Relaxed structures: MgHgZn2Se4

In MgHgZn2Se4, every Se atom was replaced by S or Te. Each began in the structure of MgHgZn2Se4, and the atoms and the lattice relaxed within its symmetry.

MgHgZn2Te4 (I-42m), relaxed in r2SCAN:
{"group": "I-42m", "cell": {"a": 6.276, "c": 12.781}, "sites": [["Hg", "2b", 0, 0, 0.5], ["Mg", "2a", 0, 0, 0], ["Te", "8i", 0.2462, 0.2462, 0.8657], ["Zn", "4d", 0, 0.5, 0.25]]}

MgHgZn2S4 (I-42m), held on the lattice of MgHgZn2Se4, relaxed in r2SCAN:
{"group": "I-42m", "cell": {"a": 5.819, "c": 11.886}, "sites": [["Hg", "2b", 0, 0, 0.5], ["Mg", "2a", 0, 0, 0], ["S", "8i", 0.242, 0.242, 0.8644], ["Zn", "4d", 0, 0.5, 0.25]]}

MgHgZn2S4 (I-42m), held on the lattice of MgHgZn2Se4, relaxed in PBEsol:
{"group": "I-42m", "cell": {"a": 5.782, "c": 11.848}, "sites": [["Hg", "2b", 0, 0, 0.5], ["Mg", "2a", 0, 0, 0], ["S", "8i", 0.2439, 0.2439, 0.8641], ["Zn", "4d", 0, 0.5, 0.25]]}
